Relaxed structures: AlGaN2

A uniaxial stress strained AlGaN2 along [1-100]. Positive strain is tensile. The atoms and the rest of the lattice relaxed, so that the only stress is the imposed one.

AlGaN2 (P3m1), -0.5% uniaxial strain along [1-100], relaxed in PBE:
{"group": "Cm", "cell": {"a": 5.467, "b": 3.177, "c": 5.147, "beta": 90.01}, "sites": [["Al", "2a", 0.3332, 0, 0], ["Ga", "2a", 0.1669, 0.5, 0.5021], ["N", "2a", 0.1673, 0.5, 0.8872], ["N", "2a", 0.3327, 0, 0.3707]]}

AlGaN2 (P3m1), -1% uniaxial strain along [1-100], relaxed in PBE:
{"group": "Cm", "cell": {"a": 5.44, "b": 3.182, "c": 5.151, "beta": 90.02}, "sites": [["Al", "2a", 0.333, 0, 0.0002], ["Ga", "2a", 0.1671, 0.5, 0.5023], ["N", "2a", 0.1679, 0.5, 0.887], ["N", "2a", 0.3319, 0, 0.3705]]}

AlGaN2 (P3m1), -1.5% uniaxial strain along [1-100], relaxed in PBE:
{"group": "Cm", "cell": {"a": 5.412, "b": 3.188, "c": 5.155, "beta": 90.02}, "sites": [["Al", "2a", 0.3329, 0, 0.0004], ["Ga", "2a", 0.1673, 0.5, 0.5025], ["N", "2a", 0.1686, 0.5, 0.8868], ["N", "2a", 0.3312, 0, 0.3703]]}

AlGaN2 (P3m1), -1.5% uniaxial strain along [1-100], other dimensions held, relaxed in PBE:
{"group": "Cm", "cell": {"a": 5.412, "b": 3.172, "c": 5.143, "beta": 90.0}, "sites": [["Al", "2a", 0.333, 0, 0.0003], ["Ga", "2a", 0.1672, 0.5, 0.5026], ["N", "2a", 0.1681, 0.5, 0.8868], ["N", "2a", 0.3317, 0, 0.3703]]}
